Computed properties of Pb3Cl3I2Br (R3)

This crystal was modelled from CaClI (P3m1) by replacing Ca by Pb, then replacing 33.3% of the I by Br in an ordered pattern.

r2SCAN+rVV10: meta-GGA DFT (our DFT code), gave the structure
HSE06: hybrid DFT (VASP), at the r2SCAN+rVV10 geometry
rVV10: plane-wave DFT (our DFT code), relaxed for itself

Computing times, on virtual CPUs of a shared AMD EPYC server
Method | k-points | One run
r2SCAN+rVV10 (our DFT code) | 4×4×4 | 52 s on 1 CPU
r2SCAN+rVV10 (VASP) | 4×4×4 | not given
rVV10 (our DFT code) | 4×4×4 | 30 s on 1 CPU
GLLB-SC (GPAW) | 4×4×4 | not given
mTASK (VASP) | 4×4×4 | not given
r2SCANh (VASP) | 2×2×2 | not given
HSE06 (VASP) | 2×2×2 | not given
HSE06+BSE (VASP) | 4×4×4 | not given
One run is the wall time to compute the 9-atom cell from scratch, at fixed geometry with those k-points, plus any analysis of its bands, orbitals and charges, which differs between methods. The time of a method with +BSE in its name includes its semilocal bands and screening, but not the run whose gap it borrows.

Spin-orbit coupling is left out of the properties listed below, though the crystal holds I and Pb. The formation energy's elemental references include the Br2 molecule and the I2 molecule.

The crystal is trigonal, R3 (No. 146, hexagonal axes), with a = 7.669 Å, c = 18.683 Å. Its sites are Cl 9b (0.3375, 0.0094, 0.2600); Pb 9b (0.6660, 0.0035, 0.0019); Br 3a (0, 0, 0.7597); I 3a (0, 0, 0.1050), 3a (0, 0, 0.4397). Pb has 1 Br at 3.05, 3 Cl at 2.89 to 2.95 and 2 I at 3.22 Å.

Property | r2SCAN+rVV10 | HSE06 | rVV10
Band gap (eV) | 2.91 | 3.41 | 2.32
Formation energy (eV/atom) | −1.223 | n/a | −1.185
Volume per atom (Å³) | 35.25 | n/a | 35.44
Bulk modulus (GPa) | n/a | n/a | 18
Harmonic-mean electron mass (m_e) | 0.440 | n/a | 0.393
Harmonic-mean hole mass (m_e) | 0.96 | n/a | 0.90

In r2SCAN+rVV10 the gap is indirect; the valence edge is mainly I p and Cl p; the conduction edge is mainly Pb p. mTASK in the program VASP disagrees on the harmonic-mean electron mass, giving 0.634 m_e. GLLB-SC in the program GPAW disagrees on the band gap, giving 4.49 eV. Excitons were added by the Bethe-Salpeter equation (HSE06+BSE, in VASP), on r2SCAN bands moved rigidly to the gap of HSE06. The equation's k-mesh and limited bands can put its refractive index 5% off, or 10% near the absorption edge. HSE06's gap is often 1 to 3 eV too narrow in a wide-gap crystal, and about 1 eV in a thin film, which puts the excitons too low by as much, and an index up to 15% too high. In HSE06+BSE, the mean refractive index at 589 nm is 2.56.

At 0 K, r2SCAN+rVV10 finds no imaginary vibration at the zone centre.